Relaxed structures: BaCuSeF

In BaCuSeF, every Se atom was replaced by S or Te. Each began in the structure of BaCuSeF, and the atoms and the lattice relaxed within its symmetry.

BaCuSeF (P4/nmm), relaxed in LDA (VASP):
{"group": "P4/nmm", "origin": 2, "cell": {"a": 4.12, "c": 8.93}, "sites": [["Ba", "2c", 0.25, 0.25, 0.6724], ["Cu", "2a", 0.25, 0.75, 0], ["F", "2b", 0.25, 0.75, 0.5], ["Se", "2c", 0.25, 0.25, 0.1533]]}

BaCuSeF (P4/nmm), relaxed in WC (SIESTA):
{"group": "P4/nmm", "origin": 2, "cell": {"a": 4.198, "c": 8.889}, "sites": [["Ba", "2c", 0.25, 0.25, 0.6726], ["Cu", "2a", 0.25, 0.75, 0], ["F", "2b", 0.25, 0.75, 0.5], ["Se", "2c", 0.25, 0.25, 0.1571]]}

BaCuSF (P4/nmm), relaxed in LDA (VASP):
{"group": "P4/nmm", "origin": 2, "cell": {"a": 3.987, "c": 8.867}, "sites": [["Ba", "2c", 0.25, 0.25, 0.6802], ["Cu", "2a", 0.25, 0.75, 0], ["F", "2b", 0.25, 0.75, 0.5], ["S", "2c", 0.25, 0.25, 0.1444]]}

BaCuSF (P4/nmm), relaxed in WC (SIESTA):
{"group": "P4/nmm", "origin": 2, "cell": {"a": 4.062, "c": 8.859}, "sites": [["Ba", "2c", 0.25, 0.25, 0.6801], ["Cu", "2a", 0.25, 0.75, 0], ["F", "2b", 0.25, 0.75, 0.5], ["S", "2c", 0.25, 0.25, 0.1467]]}

BaCuTeF (P4/nmm), relaxed in LDA (VASP):
{"group": "P4/nmm", "origin": 2, "cell": {"a": 4.32, "c": 9.108}, "sites": [["Ba", "2c", 0.25, 0.25, 0.658], ["Cu", "2a", 0.25, 0.75, 0], ["F", "2b", 0.25, 0.75, 0.5], ["Te", "2c", 0.25, 0.25, 0.1622]]}

BaCuTeF (P4/nmm), relaxed in WC (SIESTA):
{"group": "P4/nmm", "origin": 2, "cell": {"a": 4.377, "c": 9.103}, "sites": [["Ba", "2c", 0.25, 0.25, 0.6594], ["Cu", "2a", 0.25, 0.75, 0], ["F", "2b", 0.25, 0.75, 0.5], ["Te", "2c", 0.25, 0.25, 0.1653]]}

BaCuSF (P4/nmm), held on the lattice of BaCuSeF, relaxed in LDA (VASP):
{"group": "P4/nmm", "origin": 2, "cell": {"a": 4.12, "c": 8.93}, "sites": [["Ba", "2c", 0.25, 0.25, 0.6781], ["Cu", "2a", 0.25, 0.75, 0], ["F", "2b", 0.25, 0.75, 0.5], ["S", "2c", 0.25, 0.25, 0.1401]]}

BaCuSF (P4/nmm), held on the lattice of BaCuSeF, relaxed in WC (SIESTA):
{"group": "P4/nmm", "origin": 2, "cell": {"a": 4.198, "c": 8.889}, "sites": [["Ba", "2c", 0.25, 0.25, 0.6783], ["Cu", "2a", 0.25, 0.75, 0], ["F", "2b", 0.25, 0.75, 0.5], ["S", "2c", 0.25, 0.25, 0.1428]]}
